Hexagonal GdSiNO2 from first principles

The starting structure is that of LaSiNO2 (P63/mcm), with La replaced by Gd.

Method
VASP relaxed the atoms and the lattice in PBE+U, with PBE PAW potentials (N, O, Si, Gd), a 520 eV cutoff, Gaussian smearing of 0.05 eV, U = 6 eV on Gd f and 4×4×3 k-points along the computed cell's own vectors. The spins are collinear and spin–orbit coupling is left out, so no moment has an orbital part. An atom's moment is the part within a sphere round it, so the atoms' moments needn't add up to the cell's. In a test, a search of spin orders like the one below ended with antiparallel spins for three in four known antiferromagnets, and with parallel ones for seven in eight ferromagnets.

Computing times, on virtual CPUs of a shared Intel Xeon server
Method | k-points | Work | Runs | Total CPU time
PBE+U (VASP) | 4×4×3 | 1 cell of 30 atoms, relaxed | 5 | 10 h
A total includes any relaxation, mostly from another method's geometry, and further runs for band edges, spin states, other properties or references, whose cells and meshes can differ.

A machine-learned potential finds that the relaxed structure, once disturbed, distorts and gains about 406 meV per atom or more. The PBE+U formation energy is against the pure elements, each relaxed by the same method. It includes the fitted corrections of Wang et al. (2021) that the Materials Project uses: −0.361 eV for each N and −0.687 eV for each O. In a test on known compounds, such values lay typically 0.05 eV per atom from measured enthalpies, and over 0.18 in one case of ten. It doesn't show whether the crystal is stable against other compounds.

Results
Property | Method and value
Net spin moment of the 30-atom cell | PBE+U gives 40.11 μB
Formation energy | PBE+U gives −1.799 eV/atom
Volume | PBE+U gives 14.07 Å³ per atom

In PBE+U the state given has parallel spins, and no gap or one of under 0.1 eV. Its spins started with sizes of 7 μB on Gd. The crystal was first relaxed from a start with parallel spins, and two other patterns of signs were then tried at that geometry. The first state is the one given. The nearest other had antiparallel spins that cancel, and lay 41 meV per atom of Gd above it. An order that wasn't tried may lie lower. The relaxation kept the symmetry of the atoms and their starting spins. Any distortions of under 0.02 Å were then averaged out.

Structure
The crystal is hexagonal, P63/mcm (No. 193), with a = 7.185 Å, c = 9.444 Å. These and the sites are of the conventional cell, and the computed one has 30 atoms.

Element | Site | Position | Spin moment in PBE+U (μB)
N | 6g | 0, 0.1151, 1/4 | −0.22
O | 12k | 0, 0.6476, 0.0898 | −0.02
Si | 6g | 0, 0.5515, 1/4 | 0.00
Gd | 4d | 1/3, 2/3, 0 | 6.85
Gd | 2b | 0, 0, 0 | 6.81